Relaxed structures: BeTe

In BeTe, every Be atom was replaced by Mn, Cu or Hg. Each began in the structure of BeTe, and the atoms and the lattice relaxed within its symmetry.

BeTe (P42/mnm), relaxed in PBEsol+D3(BJ) (VASP):
{"group": "P4_2/mnm", "cell": {"a": 6.734, "c": 3.947}, "sites": [["Be", "4f", 0.1687, 0.1687, 0], ["Te", "4g", 0.1914, 0.8086, 0]]}

BeTe (P42/mnm), relaxed in MS-B86bl (VASP):
{"group": "P4_2/mnm", "cell": {"a": 6.92, "c": 4.022}, "sites": [["Be", "4f", 0.1707, 0.1707, 0], ["Te", "4g", 0.1881, 0.8119, 0]]}

MnTe (P42/mnm), spin-polarized, not the ground state, relaxed in MS-B86bl (VASP):
{"group": "P4_2/mnm", "cell": {"a": 7.763, "c": 4.568}, "sites": [["Mn", "4f", 0.1715, 0.1715, 0], ["Te", "4g", 0.1876, 0.8124, 0]]}

MnTe (P42/mnm), spin-polarized, not the ground state, relaxed in HSE06 (our DFT code):
{"group": "P4_2/mnm", "cell": {"a": 7.758, "c": 4.599}, "sites": [["Mn", "4f", 0.1714, 0.1714, 0], ["Te", "4g", 0.189, 0.811, 0]]}

CuTe (P42/mnm), relaxed in MS-B86bl (VASP):
{"group": "P4_2/mnm", "cell": {"a": 6.851, "c": 4.245}, "sites": [["Cu", "4f", 0.1335, 0.1335, 0], ["Te", "4g", 0.224, 0.776, 0]]}

CuTe (P42/mnm), relaxed in HSE06 (our DFT code):
{"group": "P4_2/mnm", "cell": {"a": 6.808, "c": 4.374}, "sites": [["Cu", "4f", 0.1377, 0.1377, 0], ["Te", "4g", 0.2251, 0.7749, 0]]}

HgTe (P42/mnm), relaxed in PBEsol+D3(BJ) (VASP):
{"group": "P4_2/mnm", "cell": {"a": 7.846, "c": 4.578}, "sites": [["Hg", "4f", 0.1809, 0.1809, 0], ["Te", "4g", 0.1807, 0.8193, 0]]}

HgTe (P42/mnm), relaxed in MS-B86bl (VASP):
{"group": "P4_2/mnm", "cell": {"a": 8.044, "c": 4.627}, "sites": [["Hg", "4f", 0.1808, 0.1808, 0], ["Te", "4g", 0.1793, 0.8207, 0]]}
